Monoclinic CsK3Se2S4 from first principles

CsK3Se2S4 was built from Rb2Se3 (Cmc21) by replacing 25% of the Rb by Cs in an ordered pattern, then replacing Rb by K, then replacing 66.7% of the Se by S in an ordered pattern.

Method
PBEsol: plane-wave DFT (GPAW), gave the structure
HSE06: hybrid DFT (VASP), at the PBEsol geometry
PET-OMAD-S+D3(BJ): machine-learned potential, relaxed for itself

Computing times, on virtual CPUs of a shared server
Method | k-points | One run
PBEsol (GPAW) | 4×4×3 | 3.6 min on 2 CPUs
mBJ (VASP) | 4×4×3 | not given
HSE06 (VASP) | 2×2×2 | not given
PET-OMAD-S+D3(BJ) | n/a | under 1 s on 1 CPU
One run is the wall time to compute the 10-atom cell from scratch, at fixed geometry with those k-points, plus any analysis of its bands, orbitals and charges, which differs between methods.

The HSE06 k-mesh misses a band edge, which was reached by a step of 0.08 eV along the PBEsol bands. The formation energy's elemental references include the S8 molecule.

Structure
The crystal is monoclinic (Cm). Its primitive cell in extended XYZ format, in Å:
10
Lattice="-6.2987 -0.1033 -0.0227 2.0765 -5.9475 0.0227 0.0995 -0.0694 7.4795" pbc="T T T"
S 0.457 -2.43 6.287
S -4.586 -3.658 2.33
S -1.784 -5.641 6.287
S -2.371 -0.484 2.33
Se 0.345 -4.739 3.694
Se -4.525 -1.341 0.125
Cs -2.616 -2.673 4.971
K -1.452 -3.485 1.226
K 1.321 -5.42 7.146
K -5.398 -0.731 3.405

Stability
At 0 K, PET-OMAD-S+D3(BJ) finds no imaginary vibration in a supercell of 80 atoms.

Properties
Property | Method and value
Band gap (eV) | PBEsol gives 1.06, HSE06 gives 2.08
Formation energy (eV/atom) | PBEsol gives −0.836, PET-OMAD-S+D3(BJ) gives −0.965
Volume per atom (Å³) | PBEsol gives 28.18, PET-OMAD-S+D3(BJ) gives 26.27
Bulk modulus (GPa) | PET-OMAD-S+D3(BJ) gives 24

In PBEsol the gap is indirect; the valence edge is mainly S p and Se p; the conduction edge is mainly S p and Se p.